Relaxed structures: Ti2ZnGa

One point defect at a time was put into Ti2ZnGa: Ga-on-Ti antisite; Zn vacancy; Ga-on-Zn antisite. The perfect cell has 32 atoms. Its lattice was held, and the atoms relaxed.

Ti2ZnGa (P4/mmm), relaxed in r2SCAN+D3(BJ)-ATM:
{"group": "P4/mmm", "cell": {"a": 3.984, "c": 3.809}, "sites": [["Ga", "1c", 0.5, 0.5, 0], ["Ti", "2e", 0, 0.5, 0.5], ["Zn", "1a", 0, 0, 0]]}

A neutral Ga-on-Ti antisite in Ti2ZnGa (P4/mmm), 32-atom cell, relaxed in r2SCAN:
{"group": "Immm", "cell": {"a": 8.003, "b": 8.003, "c": 15.293}, "sites": [["Ga", "2a", 0, 0, 0], ["Ga", "8l", 0, 0.2494, 0.3775], ["Ga", "8l", 0, 0.2522, 0.128], ["Ti", "2b", 0, 0.5, 0.5], ["Ti", "2c", 0, 0, 0.5], ["Ti", "2d", 0, 0.5, 0], ["Ti", "4i", 0, 0, 0.2555], ["Ti", "4j", 0, 0.5, 0.2537], ["Ti", "8k", 0.25, 0.25, 0.25], ["Ti", "8n", 0.239, 0.2423, 0], ["Zn", "8m", 0.2458, 0, 0.127], ["Zn", "8m", 0.2481, 0.5, 0.1237]]}

A neutral Ga-on-Ti antisite in Ti2ZnGa (P4/mmm), 32-atom cell, relaxed in PBEsol:
{"group": "Immm", "cell": {"a": 7.91, "b": 7.91, "c": 15.294}, "sites": [["Ga", "2b", 0, 0.5, 0.5], ["Ga", "8l", 0, 0.248, 0.3721], ["Ga", "8l", 0, 0.2506, 0.1226], ["Ti", "2a", 0, 0, 0], ["Ti", "2c", 0, 0, 0.5], ["Ti", "2d", 0, 0.5, 0], ["Ti", "4i", 0, 0, 0.2463], ["Ti", "4j", 0, 0.5, 0.2446], ["Ti", "8k", 0.25, 0.25, 0.25], ["Ti", "8n", 0.2392, 0.257, 0.5], ["Zn", "8m", 0.2457, 0.5, 0.3732], ["Zn", "8m", 0.2482, 0, 0.3761]]}

A neutral Ga-on-Ti antisite in Ti2ZnGa (P4/mmm), 32-atom cell, relaxed in r2SCAN+D3(BJ)-ATM:
{"group": "Immm", "cell": {"a": 7.968, "b": 7.968, "c": 15.238}, "sites": [["Ga", "2a", 0, 0, 0], ["Ga", "8l", 0, 0.2493, 0.3775], ["Ga", "8l", 0, 0.2521, 0.1279], ["Ti", "2b", 0, 0.5, 0.5], ["Ti", "2c", 0, 0, 0.5], ["Ti", "2d", 0, 0.5, 0], ["Ti", "4i", 0, 0, 0.2553], ["Ti", "4j", 0, 0.5, 0.2536], ["Ti", "8k", 0.25, 0.25, 0.25], ["Ti", "8n", 0.2392, 0.2423, 0], ["Zn", "8m", 0.2458, 0, 0.1269], ["Zn", "8m", 0.2482, 0.5, 0.1237]]}

A neutral Zn vacancy in Ti2ZnGa (P4/mmm), 32-atom cell, relaxed in r2SCAN:
{"group": "I4/mmm", "cell": {"a": 8.003, "c": 15.293}, "sites": [["Ga", "8f", 0.25, 0.25, 0.25], ["Ga", "8h", 0.2483, 0.2483, 0.5], ["Ti", "16n", 0, 0.2491, 0.1223], ["Ti", "16n", 0, 0.2501, 0.374], ["Zn", "2b", 0, 0, 0.5], ["Zn", "4c", 0, 0.5, 0], ["Zn", "4d", 0, 0.5, 0.25], ["Zn", "4e", 0, 0, 0.2464]]}

A neutral Zn vacancy in Ti2ZnGa (P4/mmm), 32-atom cell, relaxed in PBEsol:
{"group": "I4/mmm", "cell": {"a": 7.91, "c": 15.294}, "sites": [["Ga", "8f", 0.25, 0.25, 0.25], ["Ga", "8h", 0.2482, 0.2482, 0.5], ["Ti", "16n", 0, 0.2487, 0.1222], ["Ti", "16n", 0, 0.2503, 0.3741], ["Zn", "2b", 0, 0, 0.5], ["Zn", "4c", 0, 0.5, 0], ["Zn", "4d", 0, 0.5, 0.25], ["Zn", "4e", 0, 0, 0.247]]}

A neutral Zn vacancy in Ti2ZnGa (P4/mmm), 32-atom cell, relaxed in r2SCAN+D3(BJ)-ATM:
{"group": "I4/mmm", "cell": {"a": 7.968, "c": 15.238}, "sites": [["Ga", "8f", 0.25, 0.25, 0.25], ["Ga", "8h", 0.2482, 0.2482, 0.5], ["Ti", "16n", 0, 0.2488, 0.1221], ["Ti", "16n", 0, 0.2502, 0.3741], ["Zn", "2b", 0, 0, 0.5], ["Zn", "4c", 0, 0.5, 0], ["Zn", "4d", 0, 0.5, 0.25], ["Zn", "4e", 0, 0, 0.2466]]}

A neutral Ga-on-Zn antisite in Ti2ZnGa (P4/mmm), 32-atom cell, relaxed in r2SCAN:
{"group": "I4/mmm", "cell": {"a": 8.003, "c": 15.293}, "sites": [["Ga", "2a", 0, 0, 0], ["Ga", "8f", 0.25, 0.25, 0.25], ["Ga", "8h", 0.2475, 0.2475, 0.5], ["Ti", "16n", 0, 0.2496, 0.1249], ["Ti", "16n", 0, 0.2506, 0.3748], ["Zn", "2b", 0, 0, 0.5], ["Zn", "4c", 0, 0.5, 0], ["Zn", "4d", 0, 0.5, 0.25], ["Zn", "4e", 0, 0, 0.2506]]}

A neutral Ga-on-Zn antisite in Ti2ZnGa (P4/mmm), 32-atom cell, relaxed in PBEsol:
{"group": "I4/mmm", "cell": {"a": 7.91, "c": 15.294}, "sites": [["Ga", "2a", 0, 0, 0], ["Ga", "8f", 0.25, 0.25, 0.25], ["Ga", "8h", 0.2475, 0.2475, 0.5], ["Ti", "16n", 0, 0.2498, 0.1249], ["Ti", "16n", 0, 0.2506, 0.3748], ["Zn", "2b", 0, 0, 0.5], ["Zn", "4c", 0, 0.5, 0], ["Zn", "4d", 0, 0.5, 0.25], ["Zn", "4e", 0, 0, 0.2505]]}

A neutral Ga-on-Zn antisite in Ti2ZnGa (P4/mmm), 32-atom cell, relaxed in r2SCAN+D3(BJ)-ATM:
{"group": "I4/mmm", "cell": {"a": 7.968, "c": 15.238}, "sites": [["Ga", "2a", 0, 0, 0], ["Ga", "8f", 0.25, 0.25, 0.25], ["Ga", "8h", 0.2475, 0.2475, 0.5], ["Ti", "16n", 0, 0.2496, 0.1249], ["Ti", "16n", 0, 0.2506, 0.3748], ["Zn", "2b", 0, 0, 0.5], ["Zn", "4c", 0, 0.5, 0], ["Zn", "4d", 0, 0.5, 0.25], ["Zn", "4e", 0, 0, 0.2506]]}
